Relaxed structures: BaAl2O4

The amount of Pb in BaAl2O4 was varied, by putting it in place of one Al atom in cells of 42 and 14 atoms. In each cell the atoms and the lattice relaxed.

Pb substituting for Al in BaAl2O4 (P6322), 8.33% Pb, spin-polarized, relaxed in HSE06 (our DFT code):
{"group": "P3", "cell": {"a": 9.166, "c": 8.817}, "sites": [["Al", "1a", 0, 0, 0.4427], ["Al", "1b", "1/3", "2/3", 0.0436], ["Al", "1b", "1/3", "2/3", 0.4407], ["Al", "1c", "2/3", "1/3", 0.0574], ["Al", "1c", "2/3", "1/3", 0.4539], ["Al", "3d", 0.0003, 0.3299, 0.5547], ["Al", "3d", 0.0053, 0.3502, 0.9459], ["Ba", "3d", 0.0008, 0.6702, 0.7465], ["Ba", "3d", 0.3332, 0.3327, 0.2536], ["O", "1a", 0, 0, 0.2471], ["O", "1b", "1/3", "2/3", 0.2424], ["O", "1c", "2/3", "1/3", 0.2558], ["O", "3d", 0.0051, 0.3152, 0.7518], ["O", "3d", 0.1212, 0.5652, 0.9831], ["O", "3d", 0.1218, 0.2666, 0.0278], ["O", "3d", 0.2114, 0.4545, 0.4971], ["O", "3d", 0.2133, 0.0948, 0.4962], ["O", "3d", 0.4559, 0.2069, 0.0004], ["O", "3d", 0.5452, 0.1217, 0.5116], ["Pb", "1a", 0, 0, 0.0104]]}

Pb substituting for Al in BaAl2O4 (P6322), 8.33% Pb, spin-polarized, relaxed in PBEsol (our DFT code):
{"group": "P3", "cell": {"a": 9.129, "c": 8.789}, "sites": [["Al", "1a", 0, 0, 0.441], ["Al", "1b", "1/3", "2/3", 0.0413], ["Al", "1b", "1/3", "2/3", 0.4413], ["Al", "1c", "2/3", "1/3", 0.058], ["Al", "1c", "2/3", "1/3", 0.4573], ["Al", "3d", 0.0045, 0.3484, 0.9461], ["Al", "3d", 0.3287, 0.0001, 0.5545], ["Ba", "3d", 0.0004, 0.6731, 0.7472], ["Ba", "3d", 0.3335, 0.332, 0.2544], ["O", "1a", 0, 0, 0.2448], ["O", "1b", "1/3", "2/3", 0.2415], ["O", "1c", "2/3", "1/3", 0.2577], ["O", "3d", 0.0029, 0.3047, 0.7521], ["O", "3d", 0.1196, 0.5658, 0.9797], ["O", "3d", 0.1268, 0.2699, 0.029], ["O", "3d", 0.2133, 0.4525, 0.498], ["O", "3d", 0.2159, 0.0998, 0.4929], ["O", "3d", 0.4536, 0.2095, 0.0012], ["O", "3d", 0.5472, 0.1196, 0.5151], ["Pb", "1a", 0, 0, 0.0067]]}

Pb substituting for Al in BaAl2O4 (P6322), 8.33% Pb, spin-polarized, relaxed in r2SCAN (our DFT code):
{"group": "P3", "cell": {"a": 9.158, "c": 8.826}, "sites": [["Al", "1a", 0, 0, 0.5467], ["Al", "1a", 0, 0, 0.9429], ["Al", "1b", "1/3", "2/3", 0.5585], ["Al", "1b", "1/3", "2/3", 0.9552], ["Al", "1c", "2/3", "1/3", 0.5577], ["Al", "3d", 0.0172, 0.3382, 0.0539], ["Al", "3d", 0.3368, 0.0031, 0.4455], ["Ba", "3d", 0.3326, 0.3319, 0.7462], ["Ba", "3d", 0.3363, 0.3339, 0.2535], ["O", "1a", 0, 0, 0.7448], ["O", "1b", "1/3", "2/3", 0.7567], ["O", "1c", "2/3", "1/3", 0.7535], ["O", "3d", 0.091, 0.2121, 0.4898], ["O", "3d", 0.1208, 0.5455, 0.5021], ["O", "3d", 0.2113, 0.0858, 0.9996], ["O", "3d", 0.222, 0.7679, 0.0153], ["O", "3d", 0.3535, 0.016, 0.2483], ["O", "3d", 0.4533, 0.2148, 0.5035], ["O", "3d", 0.5217, 0.065, 0.9733], ["Pb", "1c", "2/3", "1/3", 0.9918]]}

Pb substituting for Al in BaAl2O4 (P6322), 8.33% Pb, spin-polarized, relaxed in optPBE-vdW (VASP):
{"group": "P3", "cell": {"a": 9.254, "c": 8.878}, "sites": [["Al", "1a", 0, 0, 0.5442], ["Al", "1a", 0, 0, 0.9423], ["Al", "1b", "1/3", "2/3", 0.5593], ["Al", "1b", "1/3", "2/3", 0.9579], ["Al", "1c", "2/3", "1/3", 0.558], ["Al", "3d", 0.0166, 0.3383, 0.054], ["Al", "3d", 0.3377, 0.0042, 0.4454], ["Ba", "3d", 0.3336, 0.3317, 0.746], ["Ba", "3d", 0.3377, 0.3338, 0.2535], ["O", "1a", 0, 0, 0.7431], ["O", "1b", "1/3", "2/3", 0.7585], ["O", "1c", "2/3", "1/3", 0.7537], ["O", "3d", 0.0908, 0.212, 0.4863], ["O", "3d", 0.1208, 0.545, 0.5024], ["O", "3d", 0.2111, 0.0854, 0.9995], ["O", "3d", 0.222, 0.7677, 0.0193], ["O", "3d", 0.3614, 0.0239, 0.2479], ["O", "3d", 0.4527, 0.2156, 0.5051], ["O", "3d", 0.5207, 0.0629, 0.9705], ["Pb", "1c", "2/3", "1/3", 0.9933]]}

Pb substituting for Al in BaAl2O4 (P6322), 25% Pb, spin-polarized, relaxed in HSE06 (our DFT code):
14
Lattice="5.4786 0.0134 0.0914 -2.7276 4.7222 -0.0106 0.1496 0.0663 8.7473" pbc="T T T"
O 1.095 1.287 0.225
Pb -0.029 3.183 0.21
O 3.267 3.156 0.214
O -0.164 3.523 2.277
Ba 2.729 4.667 2.314
Al 0.104 3.117 3.969
O 1.826 2.729 4.092
O -0.893 1.715 4.417
O -0.372 4.595 4.817
Al 2.863 1.569 4.919
Ba -2.537 4.743 6.544
O 2.653 2.002 6.607
Al 2.827 1.713 8.313
O 3.939 0.411 8.663

Pb substituting for Al in BaAl2O4 (P6322), 25% Pb, spin-polarized, relaxed in PBEsol (our DFT code):
14
Lattice="5.4417 0.0127 0.0878 -2.7098 4.7146 -0.0042 0.1434 0.0749 8.7182" pbc="T T T"
O 1.054 1.252 0.199
Pb -0.039 3.189 0.243
O 3.21 3.174 0.218
O -0.202 3.615 2.314
Ba 2.69 4.671 2.308
O 1.847 2.671 3.984
Al 0.124 3.096 3.977
O -0.847 1.665 4.41
Al 2.861 1.548 4.896
O -0.317 4.543 4.903
Ba -2.519 4.749 6.536
O 2.597 2.067 6.561
Al 2.783 1.731 8.268
O 3.913 0.43 8.601

Pb substituting for Al in BaAl2O4 (P6322), 25% Pb, spin-polarized, relaxed in r2SCAN (our DFT code):
14
Lattice="5.4611 0.0048 0.0665 -2.7264 4.7247 -0.0056 0.1091 0.0522 8.7576" pbc="T T T"
O 1.092 1.267 0.205
Pb -0.032 3.179 0.175
O 3.232 3.164 0.195
O -0.165 3.472 2.256
Ba 2.712 4.683 2.308
Al 0.073 3.114 3.96
O 1.799 2.763 4.131
O -0.915 1.709 4.423
O -0.445 4.602 4.764
Al 2.825 1.56 4.906
Ba -2.589 4.731 6.545
O 2.643 1.937 6.609
Al 2.787 1.687 8.323
O 3.915 0.411 8.715

Pb substituting for Al in BaAl2O4 (P6322), 25% Pb, spin-polarized, relaxed in optPBE-vdW (VASP):
14
Lattice="5.535 0.0205 0.0863 -2.7498 4.7776 -0.0028 0.1424 0.0767 8.7853" pbc="T T T"
O 1.093 1.264 0.19
Pb -0.045 3.236 0.232
O 3.251 3.2 0.237
O -0.195 3.677 2.34
Ba 2.736 4.748 2.322
O 1.858 2.678 4.02
Al 0.13 3.143 4.009
O -0.88 1.72 4.442
Al 2.912 1.573 4.935
O -0.275 4.607 4.956
O 2.654 2.102 6.611
Ba -2.571 4.811 6.575
Al 2.83 1.757 8.329
O 3.977 0.456 8.659
